Relaxed structures: CSi7

One point defect at a time was put into strained CSi7: Si vacancy (site 6 of 7); C-on-Si antisite (site 7 of 7); Si-on-C antisite. The perfect cell has 32 atoms. Its lattice was held, and the atoms relaxed.

CSi7 (P1), under -0.75% of biaxial strain in the (001) plane (on the ordered crystal's own axes), relaxed in PBEsol:
32
Lattice="-4.223 -6.899 -0.0092 -5.2328 0.3146 -6.2841 3.1149 -6.5844 -6.2749" pbc="T T T"
Si -3.155 -8.458 -11.641
Si -6.239 -11.259 -11.128
C -6.338 -9.41 -10.203
C -1.084 -5.961 -10.194
Si -3.513 -12.324 -9.861
Si -4.544 -8.874 -9.861
Si -3.199 -10.351 -8.741
Si -4.23 -6.901 -8.741
Si -7.261 -9.686 -8.514
Si -0.976 -9.686 -8.505
Si -2.007 -6.236 -8.505
Si -7.359 -7.836 -7.076
Si -1.074 -7.836 -7.067
Si -2.105 -4.387 -7.067
Si -4.129 -10.629 -6.681
Si -5.16 -7.179 -6.681
Si 1.125 -7.179 -6.672
Si -6.192 -3.73 -6.681
Si -4.208 -8.773 -5.366
Si -5.239 -5.324 -5.366
Si 1.046 -5.324 -5.357
Si -2.037 -8.124 -4.844
Si -3.068 -4.675 -4.844
Si -4.099 -1.225 -4.844
C -2.137 -6.275 -3.919
C -3.168 -2.826 -3.919
Si -0.342 -5.74 -3.577
Si -1.373 -2.29 -3.577
Si -5.283 -7.216 -2.466
Si -0.029 -3.767 -2.457
Si -3.06 -6.551 -2.23
Si -3.157 -4.701 -0.792

A neutral Si vacancy (site 6 of 7) in CSi7 (P1), under -0.75% of biaxial strain in the (001) plane (on the ordered crystal's own axes), 32-atom cell, relaxed in PBEsol:
31
Lattice="-4.223 -6.899 -0.0092 -5.2328 0.3146 -6.2841 3.1149 -6.5844 -6.2749" pbc="T T T"
Si -6.266 -11.093 -11.053
C -6.234 -9.257 -10.259
Si -4.333 -8.77 -10.003
C -1.248 -5.466 -9.954
Si -3.651 -12.272 -9.904
Si -3.151 -10.318 -8.761
Si -7.178 -9.656 -8.557
Si -4.306 -6.923 -8.633
Si -0.925 -9.735 -8.484
Si -2.072 -6.162 -8.453
Si -1.017 -7.812 -7.094
Si -7.739 -7.962 -7.008
Si -2.169 -4.361 -6.976
Si -4.185 -10.651 -6.733
Si 1.199 -7.161 -6.706
Si -6.142 -3.701 -6.747
Si -5.485 -7.291 -6.618
Si -5.768 -1.728 -5.609
Si -4.229 -8.796 -5.391
Si -5.286 -5.353 -5.385
Si 1.072 -5.289 -5.384
Si -2.019 -8.117 -4.879
Si -3.065 -4.83 -4.757
C -2.127 -6.387 -3.918
C -2.971 -3.308 -3.7
Si -0.346 -5.797 -3.62
Si -1.397 -2.391 -3.592
Si -5.385 -7.209 -2.582
Si 0.088 -3.819 -2.531
Si -3.134 -6.583 -2.25
Si -3.14 -4.725 -0.715

A neutral C-on-Si antisite (site 7 of 7) in CSi7 (P1), under -0.75% of biaxial strain in the (001) plane (on the ordered crystal's own axes), 32-atom cell, relaxed in PBEsol:
32
Lattice="-4.223 -6.899 -0.0092 -5.2328 0.3146 -6.2841 3.1149 -6.5844 -6.2749" pbc="T T T"
Si -3.212 -8.403 -11.686
Si -6.233 -11.348 -11.124
C -6.331 -9.439 -10.31
C -1.06 -6.002 -10.068
Si -4.545 -8.905 -9.89
Si -3.475 -12.308 -9.824
Si -3.158 -10.3 -8.709
Si -4.183 -6.947 -8.733
Si -7.263 -9.695 -8.593
Si -0.976 -9.455 -8.295
Si -1.903 -6.431 -8.291
Si -7.366 -7.844 -7.083
C -1.054 -7.83 -7.13
Si -2.118 -4.41 -7.062
Si -4.147 -10.637 -6.683
Si 0.789 -7.281 -6.736
Si -5.176 -7.174 -6.698
Si -6.151 -3.714 -6.664
Si -4.18 -8.758 -5.41
Si 1.016 -5.397 -5.417
Si -5.224 -5.326 -5.354
Si -1.946 -8.108 -5.133
Si -3.072 -4.629 -4.798
Si -4.126 -1.183 -4.813
C -2.102 -6.292 -3.979
C -3.202 -2.726 -3.818
Si -0.303 -5.753 -3.577
Si -1.356 -2.242 -3.579
Si -0.043 -3.765 -2.473
Si -5.312 -7.218 -2.393
Si -3.055 -6.546 -2.26
Si -3.125 -4.669 -0.789

A neutral Si-on-C antisite in CSi7 (P1), under -0.75% of biaxial strain in the (001) plane (on the ordered crystal's own axes), 32-atom cell, relaxed in PBEsol:
32
Lattice="-4.223 -6.899 -0.0092 -5.2328 0.3146 -6.2841 3.1149 -6.5844 -6.2749" pbc="T T T"
Si -3.082 -8.443 -11.704
Si -6.224 -11.589 -11.261
Si -6.371 -9.417 -10.257
C -1.051 -6.062 -10.217
Si -4.253 -8.769 -9.795
Si -3.141 -10.416 -8.73
Si -4.18 -6.79 -8.711
Si -0.962 -9.73 -8.494
Si -1.961 -6.174 -8.516
Si -3.166 -2.836 -8.203
Si -1.143 -7.835 -7.142
Si -7.398 -7.765 -7.04
Si -2.006 -4.4 -6.974
Si -5.206 -7.156 -6.722
Si 1.047 -7.235 -6.703
Si -4.038 -10.586 -6.65
Si -6.27 -3.78 -6.631
Si -4.262 -8.714 -5.393
Si 1.005 -5.398 -5.391
Si -5.208 -5.33 -5.369
Si -2.18 -7.833 -4.985
Si -3.053 -4.633 -4.825
Si -4.048 -1.254 -4.842
C -2.171 -6.173 -3.929
C -3.15 -2.834 -3.908
Si -6.623 -5.76 -3.617
Si -0.354 -5.72 -3.579
Si -1.358 -2.285 -3.564
Si -5.307 -7.213 -2.463
Si -0.103 -3.791 -2.386
Si -3.087 -6.557 -2.274
Si -3.18 -4.775 -0.816
